Computed properties of Mn2ZnCoGe2 (P-6m2)

Mn2ZnCoGe2 was modelled from Mn2IrCoGe2 (P-6m2; itself made from MnCoGe by substitution) by replacing Ir by Zn.

How was it computed?
The DFT code relaxed the cell in PBEsol, with the DFT code's soft PAW datasets, plane waves to 420 eV, Gaussian smearing of 0.1 eV. That geometry also served for r2SCAN. A copy was also relaxed with the machine-learned potential PET-OMat-S.

Computing times, on virtual CPUs of a shared Intel Xeon (Granite Rapids) server
Method | k-points | One run
PBEsol | 10×10×7 | 3.3 min on 1 CPU
r2SCAN | 10×10×7 | 2.6 min on 2 CPUs
PET-OMat-S | n/a | under 1 s on 1 CPU
One run is the wall time to compute the 6-atom cell from scratch, at fixed geometry with those k-points, plus any analysis of its bands, orbitals and charges, which differs between methods.

A machine-learned potential finds that this structure, once disturbed, distorts and gains at least 6 meV per atom. The formation energy's elemental references include antiferromagnetic fcc Mn. Bulk Mn2ZnCoGe2 was computed with parallel spins. At its relaxed geometry under PBEsol, the lower of two antiparallel starts ends about 35 meV per magnetic atom higher, and no other order was tried.

What does the calculation predict?
Property | PBEsol | PET-OMat-S | r2SCAN
Formation energy (eV/atom) | −0.008 | −0.008 | n/a
Spin moment per atom (μB) | 0.91 | n/a | 1.22
Volume per atom (Å³) | 12.57 | 13.42 | n/a
Bulk modulus (GPa) | n/a | 98 | n/a

It has no band gap in PBEsol, and the states at the Fermi level are mainly Mn d and Co d.

What is known of its stability?
At 0 K, PET-OMat-S finds it unstable, with imaginary vibration at the zone centre (down to 37i cm⁻¹).

Where are the atoms?
Hexagonal, P-6m2 (No. 187), with a = 4.099 Å, c = 5.185 Å
Mn 2h (1/3, 2/3, 0.253)
Co 1b (0, 0, 1/2)
Ge 1f (2/3, 1/3, 1/2), 1a (0, 0, 0)
Zn 1e (2/3, 1/3, 0)